CrSnNbO6 (R3)

The starting structure is that of PbNb2O6 (R3), with the Nb on one of its sites replaced by Cr, and Pb replaced by Sn.

Method
VASP relaxed the atoms and the lattice in PBE+U, with PBE PAW potentials (O, Cr_pv, Nb_pv, Sn_d), a 520 eV cutoff, Gaussian smearing of 0.05 eV, U = 3.7 eV on Cr d and 3×3×3 k-points along the computed cell's own vectors. r2SCAN was run once at that geometry, with no U, from the same starting spins. Its potential for Cr has the 3p shell in the core. The spins are collinear and spin–orbit coupling is left out, so no moment has an orbital part. An atom's moment is the part within a sphere round it, so the atoms' moments needn't add up to the cell's. In a test, such moments on V to Ni lay typically 0.2 to 0.4 μB from measured ordered moments. In a test, a search of spin orders like the one below ended with antiparallel spins for three in four known antiferromagnets, and with parallel ones for seven in eight ferromagnets.

Computing times, on virtual CPUs of a shared server
Method | k-points | Work | Runs | Total CPU time
PBE+U (VASP) | 3×3×3 | 1 cell of 27 atoms, relaxed | 3 | 1.8 h
r2SCAN (VASP) | 3×3×3 | 1 cell of 27 atoms, fixed geometry | 1 | 47 min
A total includes any relaxation, mostly from another method's geometry, and further runs for band edges, spin states, other properties or references, whose cells and meshes can differ.

A machine-learned potential finds that the relaxed structure, once disturbed, distorts and gains about 10 meV per atom or more. The PBE+U formation energy is against the pure elements, each relaxed by the same method but with no U on Cr. It includes the fitted corrections of Wang et al. (2021) that the Materials Project uses: −0.687 eV for each O and −1.999 eV for each Cr. In a test on known compounds, such values lay typically 0.05 eV per atom from measured enthalpies, and over 0.18 in one case of ten. It doesn't show whether the crystal is stable against other compounds.

Structure
The crystal is trigonal, R3 (No. 146, hexagonal axes), with a = 10.283 Å, c = 12.093 Å. These and the sites are of the conventional cell, and the computed one has 27 atoms.

Element | Site | Position | Spin moment in PBE+U (μB) | Spin moment in r2SCAN (μB)
O | 9b | 0.2811, 0.0038, 0.3333 | −0.17 | −0.18
O | 9b | 0.2955, 0.2885, 0.3281 | −0.01 | −0.01
O | 9b | 0.0861, 0.1841, 0.1424 | −0.02 | −0.01
O | 9b | 0.3593, 0.1673, 0.1358 | −0.01 | 0.00
O | 9b | 0.2006, 0.0946, 0.5154 | −0.02 | −0.01
O | 9b | 0.5001, 0.0235, 0.1842 | −0.01 | 0.01
Cr | 9b | 0.0305, 0.3431, 0.1281 | 1.22 | 1.14
Nb | 9b | 0.3267, 0.3291, 0.1779 | 0.03 | 0.04
Sn | 3a | 0, 0, 0.0165 | 0.00 | 0.00
Sn | 3a | 0, 0, 0.6212 | 0.01 | 0.02
Sn | 3a | 0, 0, 0.2868 | −0.01 | −0.01

Results
Property | Method and value
Net spin moment of the 27-atom cell | PBE+U gives 3.00 μB, r2SCAN gives 3.00 μB
Formation energy | PBE+U gives −2.205 eV/atom
Volume | PBE+U gives 13.67 Å³ per atom

In PBE+U the state given has parallel spins, and a gap at the computed k-points. Its spins started with sizes of 4 μB on Cr and 0.6 μB on Nb. The crystal was first relaxed from a start with parallel spins, and one other pattern of signs was then tried at that geometry. The first state is the one given. The other had antiparallel spins that don't cancel, with a net moment of 1.00 μB for this cell, and lay within 1 meV per atom of Cr of it, above or below. So small a difference leaves the true order open. The relaxation kept the symmetry of the atoms and their starting spins. Any distortions of under 0.02 Å were then averaged out.